Crystal record: TiTaMoCu (P4mm)

TiTaMoCu was modelled from TiTaMoZn (P4mm) by replacing Zn by Cu.

The geometry is from r2SCAN (our DFT code, 500 eV cutoff) under symmetry constraints. Values from the hybrid HSE06 (our DFT code) follow a separate relaxation.

Computing times, on virtual CPUs of a shared AMD EPYC server
Method | k-points | One run
r2SCAN (our DFT code) | 11×11×6 | 41 s on 1 CPU
r2SCAN+rVV10 (our DFT code) | 11×11×6 | 22 s on 1 CPU
SCAN+rVV10 (VASP) | 11×11×6 | not given
HSE06 (our DFT code) | 9×9×5 | 50 s on 2 CPUs
One run is the wall time to compute the 4-atom cell from scratch, at fixed geometry with those k-points, plus any analysis of its bands, orbitals and charges, which differs between methods.

The plasma energy is the unscreened one, from the bands' slopes on the Fermi surface, which was sampled on a fine grid of its own, and not on the k-mesh. It is not the plasmon's energy, which is shifted by transitions between bands. Among metals that have been measured, Drude fits to optical data mostly come within 10% of such values for simple and noble metals. They are up to about 40% lower for transition metals and their compounds, and lower still for strongly correlated ones. The mean over directions is a root mean square. Spin-orbit coupling can matter with Ta: in tests on metals with 5d elements, it lowered the plasma energy by 5% typically and 17% at most. The resistivity is only the part that phonons cause in a perfect, ordered crystal, by the Boltzmann equation with harmonic phonons and no thermal expansion. In tests, half of 74 compounds measured 1.1 to 2 times r2SCAN's value, or 1.2 to 2.1 times PBEsol's, in part from their defects. A quarter measured more, carbides often several times as much, and a few about a third less than was computed. Spin-orbit coupling is left out, and can matter with Ta: in tests with Ta, W, Re, Ir and Pt, leaving it out put the resistivity 4 to 36% low. The mean over directions is the inverse of the mean conductivity, and is near a polycrystal's value. HSE06 tends to make a metal's bands too wide and its moments too large, so a GGA is often nearer to measurement.

data_TiTaMoCu
_symmetry_space_group_name_H-M 'P4mm'
_symmetry_Int_Tables_number 99
_cell_length_a 3.225
_cell_length_b 3.225
_cell_length_c 5.948
_cell_angle_alpha 90
_cell_angle_beta 90
_cell_angle_gamma 90
loop_
_atom_site_label
_atom_site_fract_x
_atom_site_fract_y
_atom_site_fract_z
Ti1 0 0 0.9973
Cu1 0.5 0.5 0.7503
Mo1 0.5 0.5 0.2455
Ta1 0 0 0.4931

Method | Formation energy (eV/atom) | Volume per atom (Å³) | Resistivity from phonons at 300 K (mean over directions), in μΩ cm | Drude plasma energy (mean over directions), in eV
r2SCAN | −0.080 | 15.46 | 33.1 | 4.60
HSE06 | −0.053 | 15.49 | n/a | n/a

It has no band gap in r2SCAN. It has none in HSE06 either.

At 0 K, r2SCAN finds no imaginary vibration in a supercell of 128 atoms.